H2Al2TeSeO10 (C2)

H2Al2TeSeO10 was modelled from HAlSO5 (C2/c) by replacing S by Te, then replacing 50% of the Te by Se in an ordered pattern.

Method
The geometry is from r2SCAN (VASP, 520 eV cutoff) under symmetry constraints. Values from the hybrid HSE06 (VASP) and PBEsol (VASP) follow a separate relaxation.

Computing times, on virtual CPUs of a shared Intel Xeon server
Method | k-points | One run
r2SCAN (VASP) | 5×5×4 | not given
PBEsol (VASP) | 5×5×4 | not given
SCAN (GPAW) | 5×5×4 | 7.5 min on 6 CPUs
SCAN+rVV10 (VASP) | 5×5×4 | not given
HSE06 (VASP) | 3×3×2 | not given
One run is the wall time to compute the 16-atom cell from scratch, at fixed geometry with those k-points, plus any analysis of its bands, orbitals and charges, which differs between methods. Semilocal runs correct the energies, forces and stresses of HSE06 (VASP) for a coarse k-mesh, and a single run's time leaves them out.

Spin-orbit coupling is left out of the properties listed below, though the crystal holds Te. The HSE06 k-mesh is coarse, which can put its gap about 0.05 eV off.

Properties
Band gap (eV): r2SCAN gives 2.81, HSE06 gives 4.28, PBEsol gives 1.93
Formation energy (eV/atom): r2SCAN gives −1.630, HSE06 gives −1.524, PBEsol gives −1.537
Volume per atom (Å³): r2SCAN gives 10.96, HSE06 gives 11.15, PBEsol gives 11.03
Harmonic-mean electron mass (m_e): r2SCAN gives 0.588, HSE06 gives 0.573, PBEsol gives 0.541

In r2SCAN the gap is indirect; the valence edge is mainly O p; the conduction edge is mainly O p and Te s.

Stability
At 0 K, r2SCAN finds a vibration that is very soft or unstable.

Structure
The crystal is monoclinic (C2). Its primitive cell in extended XYZ format, in Å:
16
Lattice="3.7322 -3.7143 0.0107 3.7322 3.7143 0.0107 -3.5591 0 6.3123" pbc="T T T"
H 1.063 -2.268 4.745
H 2.842 2.186 1.589
O 1.063 -3.239 4.745
O 2.842 3.156 1.589
O 3.364 -1.898 0.199
O 0.441 1.843 5.962
O 2.32 -1.898 2.979
O 1.684 1.843 3.528
O 4.119 0.259 2.188
O -0.057 -0.133 4.141
O 1.566 0.259 0.989
O 2.183 -0.133 5.349
Al -1.743 -0.008 3.182
Al 3.869 -0.008 6.308
Se 1.063 0.903 4.745
Te 2.842 -0.863 1.589